Relaxed structures: Pd

Shear strain was applied to pure Pd between [1-100] and [0001]. The strain is the decrease of the right angle between them, in hundredths of a radian. Only the atoms relaxed in the strained cells.

Pd (P63/mmc), +2.25% shear strain between [1-100] and [0001], relaxed in PBEsol (VASP):
{"group": "C2/m", "cell": {"a": 4.71, "b": 2.719, "c": 4.56, "beta": 91.29}, "sites": [["Pd", "4i", 0.1671, 0.5, 0.25]]}

Pd (P63/mmc), +2.25% shear strain between [1-100] and [0001], relaxed in r2SCAN (VASP):
{"group": "C2/m", "cell": {"a": 4.75, "b": 2.743, "c": 4.624, "beta": 91.29}, "sites": [["Pd", "4i", 0.167, 0.5, 0.25]]}

Pd (P63/mmc), +2.25% shear strain between [1-100] and [0001], relaxed in rev-vdW-DF2 (CP2K):
{"group": "C2/m", "cell": {"a": 4.774, "b": 2.756, "c": 4.623, "beta": 91.29}, "sites": [["Pd", "4i", 0.1671, 0.5, 0.25]]}

Pd (P63/mmc), +4.5% shear strain between [1-100] and [0001], relaxed in PBEsol (VASP):
{"group": "C2/m", "cell": {"a": 4.711, "b": 2.719, "c": 4.56, "beta": 92.58}, "sites": [["Pd", "4i", 0.1686, 0.5, 0.2499]]}

Pd (P63/mmc), +4.5% shear strain between [1-100] and [0001], relaxed in r2SCAN (VASP):
{"group": "C2/m", "cell": {"a": 4.751, "b": 2.743, "c": 4.625, "beta": 92.58}, "sites": [["Pd", "4i", 0.1683, 0.5, 0.2499]]}

Pd (P63/mmc), +4.5% shear strain between [1-100] and [0001], relaxed in rev-vdW-DF2 (CP2K):
{"group": "C2/m", "cell": {"a": 4.775, "b": 2.756, "c": 4.624, "beta": 92.58}, "sites": [["Pd", "4i", 0.1681, 0.5, 0.2499]]}

Pd (P63/mmc), +6.75% shear strain between [1-100] and [0001], relaxed in PBEsol (VASP):
{"group": "C2/m", "cell": {"a": 4.713, "b": 2.719, "c": 4.562, "beta": 93.87}, "sites": [["Pd", "4i", 0.1713, 0.5, 0.2497]]}

Pd (P63/mmc), +6.75% shear strain between [1-100] and [0001], relaxed in PBE (Quantum ESPRESSO):
{"group": "C2/m", "cell": {"a": 4.812, "b": 2.777, "c": 4.628, "beta": 93.87}, "sites": [["Pd", "4i", 0.171, 0.5, 0.2497]]}

Pd (P63/mmc), +6.75% shear strain between [1-100] and [0001], relaxed in r2SCAN (VASP):
{"group": "C2/m", "cell": {"a": 4.753, "b": 2.743, "c": 4.626, "beta": 93.87}, "sites": [["Pd", "4i", 0.171, 0.5, 0.2497]]}

Pd (P63/mmc), +6.75% shear strain between [1-100] and [0001], relaxed in rev-vdW-DF2 (CP2K):
{"group": "C2/m", "cell": {"a": 4.777, "b": 2.756, "c": 4.625, "beta": 93.87}, "sites": [["Pd", "4i", 0.1707, 0.5, 0.2497]]}
